MgHgSi2S6 (R3)

This crystal was built from MgZnSi2O6 (R3; itself made from MgGeO3 by substitution) by replacing Zn by Hg, then replacing O by S.

The geometry is from PBEsol (VASP, 520 eV cutoff) under symmetry constraints. Single-point runs followed with the hybrid HSE06@PBE (GPAW). Values from the machine-learned potential MACE-MPA-0 follow a separate relaxation.

Computing times, on virtual CPUs of a shared server
Method | k-points | One run
PBEsol (VASP) | 7×7×7 | not given
r2SCAN+D3(BJ) (VASP) | 7×7×7 | not given
HSE06@PBE (GPAW) | 3×3×3 | 2.3 min on 4 CPUs
MACE-MPA-0 | n/a | under 1 s on 1 CPU
One run is the wall time to compute the 10-atom cell from scratch, at fixed geometry with those k-points, plus any analysis of its bands, orbitals and charges, which differs between methods.

The HSE06@PBE k-mesh misses a band edge, which was reached by a step of 0.16 eV along the PBEsol bands. Spin-orbit coupling is left out of the properties listed below, though the crystal holds Hg. The formation energy's elemental references include the S8 molecule. In PBEsol, the valence edge lies off the points of symmetry and was only roughly located, which at times puts the hole mass 10% or more off.

data_MgHgSi2S6
_symmetry_space_group_name_H-M 'R3'
_symmetry_Int_Tables_number 146
_cell_length_a 6.061
_cell_length_b 6.061
_cell_length_c 17.43
_cell_angle_alpha 90
_cell_angle_beta 90
_cell_angle_gamma 120
loop_
_atom_site_label
_atom_site_fract_x
_atom_site_fract_y
_atom_site_fract_z
S1 0.3434 0.0697 0.0837
S2 0.3264 0.2918 0.2369
Mg1 0 0 0.6336
Si1 0 0 0.1639
Si2 0 0 0.8352
Hg1 0 0 0.4058

Property | Method and value
Band gap (eV) | PBEsol gives 1.35, HSE06@PBE gives 2.33
Formation energy (eV/atom) | PBEsol gives −0.639, MACE-MPA-0 gives −0.522
Volume per atom (Å³) | PBEsol gives 18.48, MACE-MPA-0 gives 19.30
Bulk modulus (GPa) | MACE-MPA-0 gives 67
Harmonic-mean electron mass (m_e) | PBEsol gives 0.425
Harmonic-mean hole mass (m_e) | PBEsol gives 0.57

In PBEsol the gap is indirect; the valence edge is mainly S p; the conduction edge is mainly S p and Si s.

At 0 K, MACE-MPA-0 finds no imaginary vibration in a supercell of 80 atoms.